Crystal record: Ti6Si2BC (C2/m)

Ti6Si2BC was built from Zr3SiC (Cmcm) by making a 1 + 1 superlattice of C and B (001) planes (on the ordered crystal's own axes), then replacing Zr by Ti.

r2SCAN: meta-GGA DFT (VASP), gave the structure
PBEsol: plane-wave DFT (GPAW), relaxed for itself
PET-OMat-S: machine-learned potential, relaxed for itself

Computing times, on virtual CPUs of a shared Intel Xeon server
Method | k-points | One run
r2SCAN (VASP) | 9×9×3 | not given
r2SCAN (GPAW) | 9×9×3 | 4.4 min on 8 CPUs
PBEsol (GPAW) | 9×9×3 | 1.9 min on 6 CPUs
TM (VASP) | 9×9×3 | not given
PET-OMat-S | n/a | under 1 s on 1 CPU
One run is the wall time to compute the 10-atom cell from scratch, at fixed geometry with those k-points, plus any analysis of its bands, orbitals and charges, which differs between methods.

The formation energy's elemental references include diamond-cubic C. The density of states is a broadened average over interpolated bands, and can be 20% or more from the value at the Fermi level itself.

The crystal is monoclinic, C2/m (No. 12), with a = 10.329 Å, b = 3.225 Å, c = 8.342 Å, β = 90.2°. Its sites are B 2a (0, 0, 0); C 2c (0, 0, 1/2); Si 4i (0.2477, 0, 0.747); Ti 4i (0.0494, 0, 0.255), 4i (0.3632, 0, 0.048), 4i (0.3684, 0, 0.457).

At 0 K, PET-OMat-S finds no imaginary vibration in a supercell of 80 atoms.

Formation energy (eV/atom): r2SCAN gives −0.759, PBEsol gives −0.739, PET-OMat-S gives −0.710
Volume per atom (Å³): r2SCAN gives 13.89, PBEsol gives 13.57, PET-OMat-S gives 13.91
Bulk modulus (GPa): PET-OMat-S gives 155
Density of states at E_F (states/eV per atom): r2SCAN gives 0.61, PBEsol gives 0.65

It has no band gap in r2SCAN, and the states at the Fermi level are mainly Ti d.